Relaxed structures: GeSi7

In strained GeSi7, one Si atom in 28 (site 4 of 4) was replaced by B or P. All runs used one cell of 32 atoms, in which the atoms and the lattice normal to the strained plane relaxed.

GeSi7 (P-4m2), under -3% of biaxial strain in the (001) plane, relaxed in PBEsol (GPAW):
{"group": "P-4m2", "cell": {"a": 3.78, "c": 11.119}, "sites": [["Ge", "1a", 0, 0, 0], ["Si", "1d", 0, 0, 0.5], ["Si", "2f", 0.5, 0.5, 0.2521], ["Si", "2g", 0, 0.5, 0.1289], ["Si", "2g", 0, 0.5, 0.6239]]}

B substituting for Si (site 4 of 4) in GeSi7 (P-4m2), under -3% of biaxial strain in the (001) plane, 1 in 28, relaxed in PBE (VASP):
{"group": "I-4m2", "cell": {"a": 7.559, "c": 22.138}, "sites": [["B", "2a", 0, 0, 0], ["Ge", "2c", 0, 0.5, 0.25], ["Ge", "2d", 0, 0.5, 0.75], ["Ge", "4e", 0, 0, 0.2535], ["Si", "2b", 0, 0, 0.5], ["Si", "4f", 0, 0.5, 0.0017], ["Si", "8i", 0, 0.2236, 0.0541], ["Si", "8i", 0, 0.2475, 0.8141], ["Si", "8i", 0, 0.2528, 0.5622], ["Si", "8i", 0, 0.2553, 0.3176], ["Si", "16j", 0.2422, 0.246, 0.1215]]}

B substituting for Si (site 4 of 4) in GeSi7 (P-4m2), under -3% of biaxial strain in the (001) plane, 1 in 28, relaxed in PBEsol (CP2K):
{"group": "I-4m2", "cell": {"a": 7.559, "c": 22.054}, "sites": [["B", "2a", 0, 0, 0], ["Ge", "2c", 0, 0.5, 0.25], ["Ge", "2d", 0, 0.5, 0.75], ["Ge", "4e", 0, 0, 0.2536], ["Si", "2b", 0, 0, 0.5], ["Si", "4f", 0, 0.5, 0.0018], ["Si", "8i", 0, 0.2233, 0.0539], ["Si", "8i", 0, 0.2474, 0.8144], ["Si", "8i", 0, 0.253, 0.5621], ["Si", "8i", 0, 0.2554, 0.318], ["Si", "16j", 0.242, 0.2459, 0.1213]]}

P substituting for Si (site 4 of 4) in GeSi7 (P-4m2), under -3% of biaxial strain in the (001) plane, 1 in 28, relaxed in PBE (VASP):
{"group": "I-4m2", "cell": {"a": 7.559, "c": 22.339}, "sites": [["Ge", "2c", 0, 0.5, 0.25], ["Ge", "2d", 0, 0.5, 0.75], ["Ge", "4e", 0, 0, 0.252], ["P", "2a", 0, 0, 0], ["Si", "2b", 0, 0, 0.5], ["Si", "4f", 0, 0.5, 0.5014], ["Si", "8i", 0, 0.2485, 0.8137], ["Si", "8i", 0, 0.2492, 0.5622], ["Si", "8i", 0, 0.2504, 0.0615], ["Si", "8i", 0, 0.2534, 0.3158], ["Si", "16j", 0.2473, 0.2496, 0.8763]]}

P substituting for Si (site 4 of 4) in GeSi7 (P-4m2), under -3% of biaxial strain in the (001) plane, 1 in 28, relaxed in PBEsol (GPAW):
{"group": "I-4m2", "cell": {"a": 7.559, "c": 22.117}, "sites": [["Ge", "2c", 0, 0.5, 0.25], ["Ge", "2d", 0, 0.5, 0.75], ["Ge", "4e", 0, 0, 0.2525], ["P", "2a", 0, 0, 0], ["Si", "2b", 0, 0, 0.5], ["Si", "4f", 0, 0.5, 0.5014], ["Si", "8i", 0, 0.248, 0.8134], ["Si", "8i", 0, 0.2492, 0.5622], ["Si", "8i", 0, 0.2497, 0.0612], ["Si", "8i", 0, 0.2539, 0.316], ["Si", "16j", 0.2469, 0.2493, 0.8764]]}
